Trigonal LiPbVF6 from first principles

The starting structure is that of LiSrNiF6 (P-31c), with Ni replaced by V, and Sr replaced by Pb.

VASP relaxed the atoms and the lattice in PBE+U, with PBE PAW potentials (Li_sv, F, V_pv, Pb_d), a 520 eV cutoff, Gaussian smearing of 0.05 eV, U = 3.25 eV on V d and 5×5×2 k-points along the computed cell's own vectors. r2SCAN was run once at that geometry, with no U, from the same starting spins. The spins are collinear and spin–orbit coupling is left out, so no moment has an orbital part. An atom's moment is the part within a sphere round it, so the atoms' moments needn't add up to the cell's. In a test, such moments on V to Ni lay typically 0.2 to 0.4 μB from measured ordered moments. In a test, a search of spin orders like the one below ended with antiparallel spins for three in four known antiferromagnets, and with parallel ones for seven in eight ferromagnets.

Computing times, on virtual CPUs of a shared server
Method | k-points | Work | Runs | Total CPU time
PBE+U (VASP) | 5×5×2 | 1 cell of 18 atoms, relaxed | 3 | 26 min
r2SCAN (VASP) | 5×5×2 | 1 cell of 18 atoms, fixed geometry | 1 | 33 min
A total includes any relaxation, mostly from another method's geometry, and further runs for band edges, spin states, other properties or references, whose cells and meshes can differ.

The PBE+U formation energy is against the pure elements, each relaxed by the same method but with no U on V. It includes the fitted corrections of Wang et al. (2021) that the Materials Project uses: −0.462 eV for each F and −1.700 eV for each V. In a test on known compounds, such values lay typically 0.05 eV per atom from measured enthalpies, and over 0.18 in one case of ten. It doesn't show whether the crystal is stable against other compounds.

Property | Method and value
Net spin moment of the 18-atom cell | PBE+U gives 4.00 μB, r2SCAN gives 4.00 μB
Formation energy | PBE+U gives −3.071 eV/atom
Volume | PBE+U gives 14.61 Å³ per atom

In PBE+U the state given has parallel spins, and a gap at the computed k-points. Its spins started with sizes of 3 μB on V. The crystal was first relaxed from a start with parallel spins, and one other pattern of signs was then tried at that geometry. The first state is the one given. The other had antiparallel spins that cancel, and lay within 1 meV per atom of V of it, above or below. So small a difference leaves the true order open. The relaxation kept the symmetry of the atoms and their starting spins. Any distortions of under 0.02 Å were then averaged out.

The crystal is trigonal (P-31c). Its 18-atom cell in JSON:
{"lattice_angstrom": [[5.3425, 0.0, 0.0], [-2.6712, 4.6267, 0.0], [0.0, 0.0, 10.6415]], "species": ["Li", "Li", "F", "F", "F", "F", "F", "F", "F", "F", "F", "F", "F", "F", "V", "V", "Pb", "Pb"], "fractional": [[0.3333, 0.6667, 0.25], [0.6667, 0.3333, 0.75], [0.372, 0.0138, 0.1461], [0.628, 0.6419, 0.6461], [0.3581, 0.9862, 0.6461], [0.0138, 0.372, 0.6461], [0.9862, 0.628, 0.3539], [0.9862, 0.3581, 0.1461], [0.6419, 0.628, 0.1461], [0.6419, 0.0138, 0.3539], [0.0138, 0.6419, 0.8539], [0.372, 0.3581, 0.3539], [0.628, 0.9862, 0.8539], [0.3581, 0.372, 0.8539], [0.6667, 0.3333, 0.25], [0.3333, 0.6667, 0.75], [0.0, 0.0, 0.0], [0.0, 0.0, 0.5]]}

Spin moments in μB, in the same order of atoms:
PBE+U: 0.00 0.00 0.00 0.00 0.00 0.00 0.00 0.00 0.00 0.00 0.00 0.00 0.00 0.00 1.89 1.89 0.00 0.00
r2SCAN: 0.00 0.00 0.01 0.01 0.01 0.01 0.01 0.01 0.01 0.01 0.01 0.01 0.01 0.01 1.85 1.85 0.00 0.00